Cubic CsLi3Ta4S12 from first principles

This crystal was modelled from KLi3Ta4O12 (Im-3) by replacing K by Cs, then replacing O by S.

r2SCAN: meta-GGA DFT (VASP), gave the structure
HSE06: hybrid DFT (VASP), at the r2SCAN geometry
PBEsol: plane-wave DFT (VASP), relaxed for itself

Computing times, on virtual CPUs of a shared Intel Xeon server
Method | k-points | One run
r2SCAN (VASP) | 4×4×4 | 5 min on 2 CPUs
PBEsol (VASP) | 4×4×4 | 3.3 min on 1 CPU
TPSSh (VASP) | 2×2×2 | 3 min on 16 CPUs
HSE06 (VASP) | 2×2×2 | 3.2 min on 16 CPUs
One run is the wall time to compute the 20-atom cell from scratch, at fixed geometry with those k-points, plus any analysis of its bands, orbitals and charges, which differs between methods.

A machine-learned potential finds that this structure, once disturbed, distorts and gains at least 15 meV per atom. The formation energy's elemental references include the S8 molecule. Optical values are for the mean permittivity over polarisations, from direct transitions, broadened by 0.1 eV or more, and lack excitons, local fields and phonons. They have a k-mesh of their own (6×6×6), which can leave them a few per cent off. For HSE06 they come from the transitions of r2SCAN, all moved by the difference between the direct gaps, which can jump by a few tenths of an eV where that gap changes its k-point or its bands. The onset of absorption is not the band gap. In tests on known crystals, it was typically 23% too low in PBEsol and 8% too low in r2SCAN, but 9% too high with the hybrid HSE06.

The crystal is cubic (Im-3). Its primitive cell in extended XYZ format, in Å:
20
Lattice="-4.6369 4.6369 4.6369 4.6369 -4.6369 4.6369 4.6369 4.6369 -4.6369" pbc="T T T"
Li 0 0 4.637
Li 0 4.637 0
Li 4.637 0 0
S 6.411 1.762 0
S -1.774 2.875 4.637
S 1.774 2.875 4.637
S 2.863 1.762 0
S 2.875 4.637 -1.774
S 1.762 0 6.411
S 1.762 0 2.863
S 2.875 4.637 1.774
S 0 2.863 1.762
S 4.637 1.774 2.875
S 4.637 -1.774 2.875
S 0 6.411 1.762
Cs 0 0 0
Ta -2.318 2.318 2.318
Ta 2.318 2.318 2.318
Ta 2.318 -2.318 2.318
Ta 2.318 2.318 -2.318

Property | Method and value
Band gap (eV) | r2SCAN gives 0.42, HSE06 gives 0.67, PBEsol gives 0.12
Formation energy (eV/atom) | r2SCAN gives −1.146, PBEsol gives −1.010
Volume per atom (Å³) | r2SCAN gives 19.94, PBEsol gives 19.39
Onset of strong absorption (10 per μm), in eV | r2SCAN gives 0.52, HSE06 gives 0.72, PBEsol gives 0.24

In r2SCAN the gap is direct; the valence edge is mainly S p; the conduction edge is mainly Ta d.

At 0 K, PBEsol finds it unstable, with imaginary vibration at the zone centre (down to 152i cm⁻¹).